Cubic Zr3CoAl2B from first principles

The starting structure is that of Ta3CoAl2C (Fd-3m), with Ta replaced by Zr, and C replaced by B.

Method
VASP relaxed the atoms and the lattice in PBE, with PBE PAW potentials (B, Al, Co, Zr_sv), a 520 eV cutoff, Gaussian smearing of 0.1 eV and 4×4×4 k-points along the computed cell's own vectors. The spins are collinear and spin–orbit coupling is left out, so no moment has an orbital part. An atom's moment is the part within a sphere round it, so the atoms' moments needn't add up to the cell's.

Computing times, on virtual CPUs of a shared Intel Xeon server
Method | k-points | Work | Runs | Total CPU time
PBE (VASP) | 4×4×4 | 1 cell of 28 atoms, relaxed | 4 | 3.4 h
A total includes any relaxation, mostly from another method's geometry, and further runs for band edges, spin states, other properties or references, whose cells and meshes can differ.

The PBE formation energy is against the pure elements, each relaxed by the same method, and has no fitted corrections. In a test on known compounds, such values lay typically 0.05 eV per atom from measured enthalpies, and over 0.18 in one case of ten. It doesn't show whether the crystal is stable against other compounds.

Results
Property | Method and value
Net spin moment of the 28-atom cell | PBE gives 0.00 μB
Formation energy | PBE gives −0.554 eV/atom
Volume | PBE gives 16.56 Å³ per atom

In PBE the state given has no atom with a moment of 0.1 μB or more, and no gap or one of under 0.1 eV. Its spins started with sizes of 2.5 μB on Co. The crystal was first relaxed from a start with parallel spins, and two other patterns of signs were then tried at that geometry. Both ended with much the same moments as the first. An order that wasn't tried may lie lower. The relaxation kept the symmetry of the atoms and their starting spins. Any distortions of under 0.02 Å were then averaged out.

Structure
The crystal is cubic (Fd-3m). Its 28-atom cell in POSCAR format:
Zr3CoAl2B
1.0
0 6.1435 6.1435
6.1435 0 6.1435
6.1435 6.1435 0
B Al Co Zr
4 8 4 12
Direct
0.125 0.125 0.125
0.625 0.125 0.125
0.125 0.625 0.125
0.125 0.125 0.625
0.421 0.421 0.421
0.5129 0.829 0.829
0.829 0.5129 0.829
0.829 0.829 0.5129
0.421 0.7371 0.421
0.421 0.421 0.7371
0.7371 0.421 0.421
0.829 0.829 0.829
0.625 0.625 0.625
0.125 0.625 0.625
0.625 0.125 0.625
0.625 0.625 0.125
0.0468 0.4532 0.0468
0.7968 0.2032 0.2032
0.2032 0.7968 0.7968
0.7968 0.2032 0.7968
0.2032 0.2032 0.7968
0.7968 0.7968 0.2032
0.0468 0.0468 0.4532
0.4532 0.0468 0.0468
0.0468 0.4532 0.4532
0.4532 0.4532 0.0468
0.2032 0.7968 0.2032
0.4532 0.0468 0.4532

Spin moments in μB, in the same order of atoms:
PBE: 0.00 0.00 0.00 0.00 0.00 0.00 0.00 0.00 0.00 0.00 0.00 0.00 0.00 0.00 0.00 0.00 0.00 0.00 0.00 0.00 0.00 0.00 0.00 0.00 0.00 0.00 0.00 0.00